Tetragonal MoWV8 from first principles

MoWV8 was derived from WCr4 (I4/m) by replacing Cr by V, then making a 2 + 2 superlattice of W and Mo (001) planes.

r2SCAN: meta-GGA DFT (VASP), gave the structure
PBEsol: plane-wave DFT (GPAW), relaxed for itself
MACE-MPA-0: machine-learned potential, relaxed for itself

Computing times, on virtual CPUs of a shared Intel Xeon server
Method | k-points | One run
r2SCAN (VASP) | 6×5×5 | not given
r2SCAN (GPAW) | 6×5×5 | 68 min on 8 CPUs
PBEsol (GPAW) | 6×5×5 | 9.3 min on 8 CPUs
MACE-MPA-0 | n/a | under 1 s on 1 CPU
One run is the wall time to compute the 20-atom cell from scratch, at fixed geometry with those k-points, plus any analysis of its bands, orbitals and charges, which differs between methods.

The density of states is a broadened average over interpolated bands, and can be 20% or more from the value at the Fermi level itself. The k-mesh alone can make changes of about 3% in the density of states, so its trend here is hardly resolved.

The crystal is tetragonal (P4/n). Its primitive cell in POSCAR format:
MoWV8
1.0
0 0 -6.0582
0 -6.7489 0
-6.7489 0 0
V Mo W
16 2 2
Direct
0.9991 0.4053 0.1996
0.249 0.9024 0.6992
0.501 0.4024 0.1992
0.7509 0.9053 0.6996
0.9991 0.5947 0.8004
0.249 0.0976 0.3008
0.501 0.5976 0.8008
0.7509 0.0947 0.3004
0.9991 0.1996 0.5947
0.249 0.6992 0.0976
0.501 0.1992 0.5976
0.7509 0.6996 0.0947
0.9991 0.8004 0.4053
0.249 0.3008 0.9024
0.501 0.8008 0.4024
0.7509 0.3004 0.9053
0.0004 0 0
0.7496 0.5 0.5
0.2507 0.5 0.5
0.4993 0 0

Formation energy (eV/atom): r2SCAN gives −0.048, PBEsol gives −0.043, MACE-MPA-0 gives −0.048
Volume per atom (Å³): r2SCAN gives 13.80, PBEsol gives 13.52, MACE-MPA-0 gives 13.91
Bulk modulus (GPa): MACE-MPA-0 gives 208
Density of states within 0.4 eV of E_F (states/eV per atom): r2SCAN gives 1.32, PBEsol gives 1.35

It has no band gap in r2SCAN, and the states at the Fermi level are mainly V d.

At 0 K, MACE-MPA-0 finds no imaginary vibration at the zone centre.